Mg8Pt4Pd2ZnIn (P2/m)

Mg8Pt4Pd2ZnIn was derived from Mg4Pt2PdAg (R-3m) by replacing Ag by In, then replacing 50% of the In by Zn in an ordered pattern.

How was it computed?
The geometry is from PBEsol (our DFT code, 420 eV cutoff) under symmetry constraints. Values from the hybrid HSE06 (our DFT code) and the machine-learned potential PET-MAD-S 1.6 follow a separate relaxation.

Computing times, on virtual CPUs of a shared AMD EPYC server
Method | k-points | One run
PBEsol (our DFT code) | 7×5×5 | 1.8 min on 1 CPU
r2SCAN (VASP) | 7×5×5 | not given
r2SCAN-L (VASP) | 7×5×5 | not given
HSE06 (our DFT code) | 7×5×5 | 1.7 min on 12 CPUs
PET-MAD-S 1.6 | n/a | under 1 s on 1 CPU
One run is the wall time to compute the 16-atom cell from scratch, at fixed geometry with those k-points, plus any analysis of its bands, orbitals and charges, which differs between methods.

HSE06 tends to make a metal's bands too wide and its moments too large, so a GGA is often nearer to measurement. The density of states is a broadened average over interpolated bands, and can be 20% or more from the value at the Fermi level itself.

Where are the atoms?
{"space_group": "P2/m (No. 10)", "abc_angstrom": [7.801, 4.494, 7.839], "angles": [90, 109.62, 90], "sites": [["Mg", "2m", 0.1124, 0, 0.3637], ["Mg", "2n", 0.6304, 0.5, 0.3603], ["Mg", "2n", 0.8744, 0.5, 0.1167], ["Mg", "2m", 0.368, 0, 0.1087], ["Pd", "1a", 0, 0, 0], ["Pd", "1e", 0.5, 0.5, 0], ["Zn", "1f", 0, 0.5, 0.5], ["In", "1g", 0.5, 0, 0.5], ["Pt", "2m", 0.2496, 0, 0.7439], ["Pt", "2n", 0.2555, 0.5, 0.2591]]}

What is known of its stability?
At 0 K, PET-MAD-S 1.6 finds no imaginary vibration in a supercell of 32 atoms.

What does the calculation predict?
Formation energy (eV/atom): PBEsol gives −0.619, HSE06 gives −0.742, PET-MAD-S 1.6 gives −0.691
Volume per atom (Å³): PBEsol gives 16.18, HSE06 gives 16.48, PET-MAD-S 1.6 gives 16.30
Bulk modulus (GPa): PET-MAD-S 1.6 gives 91
Density of states within 0.4 eV of E_F (states/eV per atom): PBEsol gives 0.31, HSE06 gives 0.27

It has no band gap in PBEsol. It has none in HSE06 either.